Monoclinic Re2WMoTe8 from first principles

This crystal was modelled from W3MoTe8 (Pm; itself made from WTe2 by substitution) by replacing 66.7% of the W by Re in an ordered pattern.

Method
PBE+D3(BJ): plane-wave DFT (VASP), gave the structure

Computing times, on virtual CPUs of a shared server
Method | k-points | Work | Runs | Total CPU time
PBE+D3(BJ) (VASP) | 6×10×3 | 4 cells of 12 atoms, relaxed | 36 | 6.5 h
This crystal was computed as one of a series. A total includes any relaxation, mostly from another method's geometry, and further runs for band edges, spin states, other properties or references, whose cells and meshes can differ.

A machine-learned potential finds that this structure, once disturbed, distorts and gains at least 30 meV per atom. The density of states is a broadened average over interpolated bands, and can be 20% or more from the value at the Fermi level itself.

Structure
The crystal is monoclinic (Pm). Its primitive cell in fractional coordinates:
a, b, c = 6.297, 3.418, 13.681 Å; α, β, γ = 90°, 84.77°, 90°
Mo 0.055 0 0.0135
Te 0.8296 0.5 0.9002
Te 0.2081 0 0.3998
Te 0.7129 0.5 0.357
Te 0.3443 0 0.8584
Te 0.8054 0 0.6576
Te 0.1445 0.5 0.1572
Te 0.6485 0 0.1146
Te 0.3016 0.5 0.6155
Re 0.9435 0.5 0.512
Re 0.4311 0.5 0.0021
W 0.5755 0 0.5025

Properties
Property | PBE+D3(BJ)
Formation energy (eV/atom) | −0.074
Volume per atom (Å³) | 24.43
Density of states within 0.4 eV of E_F (states/eV per atom) | 0.41

It has no band gap in PBE+D3(BJ), and the states at the Fermi level are mainly Re d and Te p.